Relaxed structures: CeRuSn

Films of CeRuSn were cut with (001) or (010) faces. Each has the bulk's composition, and bare surfaces. The in-plane lattice was held at the bulk's, and all atoms relaxed.

CeRuSn (C2/m), relaxed in r2SCAN:
{"group": "C2/m", "cell": {"a": 11.829, "b": 4.826, "c": 5.002, "beta": 105.97}, "sites": [["Ce", "4i", 0.1347, 0, 0.3369], ["Ru", "4i", 0.1872, 0, 0.8077], ["Sn", "4i", 0.086, 0.5, 0.8258]]}

CeRuSn (C2/m), relaxed in PBEsol:
{"group": "C2/m", "cell": {"a": 11.625, "b": 4.759, "c": 4.969, "beta": 105.54}, "sites": [["Ce", "4i", 0.1356, 0, 0.3312], ["Ru", "4i", 0.1894, 0, 0.8113], ["Sn", "4i", 0.0839, 0.5, 0.817]]}

CeRuSn (C2/m), relaxed in r2SCAN+rVV10:
{"group": "C2/m", "cell": {"a": 11.731, "b": 4.8, "c": 4.986, "beta": 105.83}, "sites": [["Ce", "4i", 0.135, 0, 0.3348], ["Ru", "4i", 0.1878, 0, 0.8087], ["Sn", "4i", 0.085, 0.5, 0.8225]]}

The (001) surface of CeRuSn (C2/m), 14.4 Å film, relaxed in r2SCAN:
18
Lattice="6.3883 0.0084 0 -1.8288 4.4661 0 0 0 25.6051" pbc="T T F"
Sn 0.115 2.654 6.455
Ru 2.179 0.892 6.697
Ce 3.315 3.965 7.228
Ce 2.165 0.887 8.836
Sn -0.874 2.25 9.484
Ru 3.427 4.011 9.47
Ru 3.54 1.45 11.348
Sn 1.438 3.196 11.281
Ce 0.171 0.07 12.018
Ce 3.603 1.476 13.588
Ru 0.234 0.096 14.258
Sn 0.507 2.815 14.324
Ru 4.906 2.009 16.135
Sn 2.819 3.762 16.121
Ce 1.609 0.659 16.769
Ce 5.019 2.055 18.378
Ru 1.595 0.653 18.908
Sn 1.831 3.357 19.15

The (001) surface of CeRuSn (C2/m), 14.4 Å film, relaxed in PBEsol:
18
Lattice="6.2808 0.0011 0 -1.8031 4.4032 0 0 0 25.6051" pbc="T T F"
Sn 0.139 2.628 6.501
Ru 2.235 0.915 6.724
Ce 3.261 3.906 7.229
Ce 2.16 0.885 8.88
Sn -0.846 2.224 9.455
Ru 3.366 3.949 9.52
Ru 3.501 1.434 11.339
Sn 1.408 3.147 11.315
Ce 0.16 0.066 11.993
Ce 3.549 1.453 13.612
Ru 0.208 0.085 14.267
Sn 0.498 2.775 14.29
Ru 4.821 1.974 16.086
Sn 2.752 3.698 16.151
Ce 1.549 0.634 16.725
Ce 4.926 2.017 18.376
Ru 1.475 0.604 18.881
Sn 1.767 3.295 19.104

The (001) surface of CeRuSn (C2/m), 14.4 Å film, relaxed in r2SCAN+rVV10:
18
Lattice="6.3373 0.0016 0 -1.8189 4.442 0 0 0 25.6051" pbc="T T F"
Sn 0.112 2.639 6.471
Ru 2.189 0.897 6.709
Ce 3.289 3.94 7.23
Ce 2.164 0.886 8.851
Sn -0.859 2.242 9.479
Ru 3.399 3.985 9.489
Ru 3.516 1.44 11.347
Sn 1.421 3.175 11.294
Ce 0.167 0.068 12.009
Ce 3.576 1.464 13.596
Ru 0.227 0.093 14.258
Sn 0.503 2.799 14.311
Ru 4.862 1.991 16.116
Sn 2.783 3.733 16.126
Ce 1.579 0.647 16.754
Ce 4.972 2.036 18.375
Ru 1.553 0.636 18.896
Sn 1.811 3.335 19.135

The (010) surface of CeRuSn (C2/m), 9.5 Å film, relaxed in r2SCAN:
24
Lattice="11.5034 0.0707 0 -0.7872 4.9406 0 0 0 20.1407" pbc="T T F"
Sn 0.825 1.281 6.32
Sn 9.891 3.73 6.32
Ce 7.078 1.446 6.396
Ce 3.638 3.565 6.396
Ru 3.542 0.602 6.612
Ru 7.175 4.409 6.612
Ce 9.78 1.086 8.748
Ce 0.936 3.926 8.748
Ru 1.867 1.889 8.828
Ru 8.85 3.122 8.828
Sn 4.618 1.237 8.943
Sn 6.099 3.774 8.943
Sn 0.74 1.268 11.198
Sn 9.976 3.743 11.198
Ru 3.492 0.616 11.312
Ru 7.225 4.395 11.312
Ce 7.082 1.491 11.393
Ce 3.635 3.521 11.393
Ru 1.816 1.903 13.529
Ru 8.9 3.108 13.529
Ce 9.784 1.13 13.744
Ce 0.933 3.881 13.744
Sn 4.533 1.225 13.821
Sn 6.183 3.787 13.821

The (010) surface of CeRuSn (C2/m), 9.5 Å film, relaxed in PBEsol:
24
Lattice="11.3538 -0.0062 0 -0.8098 4.903 0 0 0 20.1407" pbc="T T F"
Sn 0.819 1.284 6.348
Sn 9.725 3.613 6.348
Ce 6.933 1.415 6.494
Ce 3.611 3.481 6.494
Ru 3.515 0.582 6.668
Ru 7.029 4.315 6.668
Ce 9.635 0.97 8.737
Ce 0.909 3.926 8.737
Ru 1.872 1.868 8.819
Ru 8.672 3.029 8.819
Sn 4.577 1.161 9.001
Sn 5.967 3.735 9.001
Sn 0.695 1.287 11.14
Sn 9.849 3.61 11.14
Ru 3.4 0.58 11.322
Ru 7.144 4.317 11.322
Ce 6.99 1.472 11.404
Ce 3.554 3.425 11.404
Ru 1.757 1.866 13.473
Ru 8.787 3.03 13.473
Ce 9.693 1.027 13.647
Ce 0.851 3.87 13.647
Sn 4.453 1.164 13.793
Sn 6.091 3.733 13.793

The (010) surface of CeRuSn (C2/m), 9.5 Å film, relaxed in r2SCAN+rVV10:
24
Lattice="11.426 0.0383 0 -0.7957 4.9217 0 0 0 20.1407" pbc="T T F"
Sn 0.812 1.284 6.331
Sn 9.818 3.676 6.331
Ce 7.017 1.424 6.41
Ce 3.613 3.536 6.41
Ru 3.523 0.599 6.622
Ru 7.108 4.361 6.622
Ce 9.709 1.04 8.753
Ru 1.857 1.877 8.831
Ru 8.774 3.083 8.831
Ce 0.922 3.92 8.753
Sn 4.594 1.209 8.953
Sn 6.037 3.751 8.953
Sn 0.721 1.271 11.187
Sn 9.909 3.689 11.187
Ru 3.458 0.603 11.309
Ru 7.172 4.357 11.309
Ce 7.032 1.478 11.387
Ce 3.598 3.482 11.387
Ru 1.792 1.881 13.519
Ru 8.838 3.079 13.519
Ce 9.724 1.094 13.731
Ce 0.906 3.866 13.731
Sn 4.503 1.196 13.81
Sn 6.127 3.764 13.81
